Crystal record: RuRhCdSn (F-43m)

This crystal was modelled from RuRhZnSn (F-43m) by replacing Zn by Cd.

Our DFT code relaxed the cell in r2SCAN, with our DFT code's soft PAW datasets, plane waves to 500 eV, Gaussian smearing of 0.1 eV. That geometry also served for RPA@r2SCAN (VASP). A copy was also relaxed with the hybrid HSE06 (our DFT code) and PBEsol (our DFT code).

Computing times, on virtual CPUs of a shared AMD EPYC server
Method | k-points | One run
r2SCAN (our DFT code) | 11×11×11 | 47 s on 1 CPU
r2SCAN (GPAW) | 11×11×11 | not given
PBEsol (our DFT code) | 11×11×11 | 23 s on 1 CPU
r2SCAN+rVV10 (VASP) | 11×11×11 | not given
HSE06 (our DFT code) | 9×9×9 | 41 s on 6 CPUs
HISS (our DFT code) | 9×9×9 | 50 s on 6 CPUs
RPA@r2SCAN (VASP) | n/a | not given
One run is the wall time to compute the 4-atom cell from scratch, at fixed geometry with those k-points, plus any analysis of its bands, orbitals and charges, which differs between methods. The RPA's time for a cell covers about twenty starts of its program, on the primitive cell and several k-meshes, which count as one run.

The RPA's numerical error is about 5 meV per atom in a crystal with a clear gap and 15 in one without, or at times three times that, so it doesn't resolve smaller differences. HSE06 tends to make a metal's bands too wide and its moments too large, so a GGA is often nearer to measurement. The density of states is a broadened average over interpolated bands, and can be 20% or more from the value at the Fermi level itself.

The crystal is cubic (F-43m). Its primitive cell in fractional coordinates:
a, b, c = 4.511, 4.511, 4.511 Å; α, β, γ = 60°, 60°, 60°
Cd 0.75 0.75 0.75
Ru 0 0 0
Rh 0.5 0.5 0.5
Sn 0.25 0.25 0.25

Property | Method and value
Formation energy (eV/atom) | r2SCAN gives −0.167, HSE06 gives −0.301, PBEsol gives −0.154, RPA@r2SCAN gives −0.227
Volume per atom (Å³) | r2SCAN gives 16.23, HSE06 gives 16.07, PBEsol gives 15.97
Bulk modulus (GPa) | HSE06 gives 185, PBEsol gives 186
Density of states at E_F (states/eV per atom) | r2SCAN gives 0.33, HSE06 gives 0.25, PBEsol gives 0.35
Shear modulus (GPa) | HSE06 gives 88, PBEsol gives 81
Debye temperature from elasticity (K) | HSE06 gives 369, PBEsol gives 354
Highest phonon at Γ (cm⁻¹) | r2SCAN gives 194, HSE06 gives 198, PBEsol gives 197

It has no band gap in r2SCAN, and the states at the Fermi level are mainly Ru d and Rh d. It has none in HSE06 or HISS either.

At 0 K, r2SCAN finds no imaginary vibration at the zone centre.